Relaxed structures: Ga13C2

Films of Ga13C2 were cut with (0001) or (11-20) faces. Each has the bulk's composition, and bare surfaces. The in-plane lattice was held at the bulk's, and all atoms relaxed.

Ga13C2 (R-3m), relaxed in PBE+D3(BJ) (CP2K):
{"group": "R-3m", "cell": {"a": 7.585, "c": 17.879}, "sites": [["C", "6c", 0, 0, 0.3935], ["Ga", "3b", 0, 0, 0.5], ["Ga", "18h", 0.0452, 0.5226, 0.3081], ["Ga", "18h", 0.1021, 0.551, 0.5558]]}

The (0001) surface of Ga13C2 (R-3m), 11.9 Å film, relaxed in PBEsol (GPAW):
30
Lattice="7.604 0 0 -3.802 6.5852 0 0 0 24.0102" pbc="T T F"
Ga 2.086 1.205 6.736
Ga 5.518 1.205 6.736
Ga 3.802 4.176 6.736
C 3.802 2.195 6.998
Ga 0 1.559 8.012
Ga -2.452 5.806 8.012
Ga 2.452 5.806 8.012
Ga 3.802 2.195 8.987
Ga 0 2.879 10.051
Ga -1.308 5.146 10.051
Ga 1.308 5.146 10.051
C 3.802 2.195 10.916
Ga 3.802 0.296 11.558
Ga 2.157 3.145 11.558
Ga 5.447 3.145 11.558
Ga 0 1.899 12.452
Ga -2.157 5.636 12.452
Ga 2.157 5.636 12.452
C 0 0 13.094
Ga -1.308 3.635 13.959
Ga 1.308 3.635 13.959
Ga 0 5.901 13.959
Ga 0 0 15.023
Ga 3.802 0.636 15.998
Ga 2.452 2.975 15.998
Ga 5.152 2.975 15.998
C 0 0 17.012
Ga 1.716 0.991 17.274
Ga 5.888 0.991 17.274
Ga 3.802 4.604 17.274

The (11-20) surface of Ga13C2 (R-3m), 7.6 Å film, relaxed in PBEsol (GPAW):
30
Lattice="7.3946 -0.001 0 -0.4231 10.5982 0 0 0 20.1167" pbc="T T F"
Ga 2.69 4.131 6.645
Ga 4.282 6.466 6.645
Ga 6.813 1.227 7.069
Ga 0.159 9.37 7.069
Ga 4.46 2.954 8.045
Ga 5.981 5.112 8.025
Ga 0.991 5.485 8.025
Ga 2.511 7.643 8.045
C 5.186 1.125 8.32
C 1.786 9.472 8.32
Ga 3.697 -0.001 8.988
Ga 2.115 3.507 9.303
Ga 4.857 7.09 9.303
Ga 6.353 0.775 9.924
Ga 0.619 9.822 9.924
Ga 4.528 4.522 10.192
Ga 2.444 6.075 10.192
Ga 1.371 1.792 10.814
Ga 5.6 8.805 10.814
Ga -0.212 5.299 11.128
C 5.695 4.173 11.797
C 1.277 6.424 11.797
Ga 4.899 0.185 12.092
Ga 6.42 2.344 12.072
Ga 0.551 8.254 12.072
Ga 2.072 10.412 12.092
Ga 4.067 4.071 13.048
Ga 2.904 6.526 13.048
Ga 0.796 1.168 13.471
Ga 6.176 9.43 13.471
